Tetragonal PtAu4Ag4 from first principles

The starting structure is a calculated one from the Alexandria database (agm003596374).

Method
Our DFT code relaxed the cell in r2SCAN, with our DFT code's soft PAW datasets, plane waves to 500 eV, Gaussian smearing of 0.1 eV. A copy was also relaxed with PBEsol (our DFT code) and the machine-learned potential PET-OMat-S.

Computing times, on virtual CPUs of a shared AMD EPYC server
Method | k-points | One run
r2SCAN (our DFT code) | 9×9×9 | 1.8 min on 1 CPU
r2SCAN (VASP) | 9×9×9 | not given
PBEsol (our DFT code) | 9×9×9 | 76 s on 1 CPU
r2SCAN+D3(BJ)-ATM (our DFT code) | 9×9×9 | 54 s on 1 CPU
HSE06 (our DFT code) | 9×9×9 | 64 s on 16 CPUs
PET-OMat-S | n/a | under 1 s on 1 CPU
One run is the wall time to compute the 9-atom cell from scratch, at fixed geometry with those k-points, plus any analysis of its bands, orbitals and charges, which differs between methods.

The density of states is a broadened average over interpolated bands, and can be 20% or more from the value at the Fermi level itself.

Structure
{"space_group": "I4/mmm (No. 139)", "abc_angstrom": [8.6, 8.6, 4.164], "angles": [90, 90, 90], "sites": [["Ag", "8h", 0.335, 0.335, 0], ["Pt", "2a", 0, 0, 0], ["Au", "8i", 0, 0.3299, 0]]}

Properties
Property | r2SCAN | PBEsol | PET-OMat-S
Formation energy (eV/atom) | −0.064 | −0.038 | −0.056
Volume per atom (Å³) | 17.11 | 16.56 | 17.52
Bulk modulus (GPa) | n/a | 158 | 121
Density of states at E_F (states/eV per atom) | 0.26 | 0.28 | n/a
Shear modulus (GPa) | n/a | 35 | 26
Debye temperature from elasticity (K) | n/a | 198 | 173
Highest phonon at Γ (cm⁻¹) | n/a | 164 | 149

It has no band gap in r2SCAN. It has none in HSE06 either.

Stability
At 0 K, PBEsol finds no imaginary vibration at the zone centre.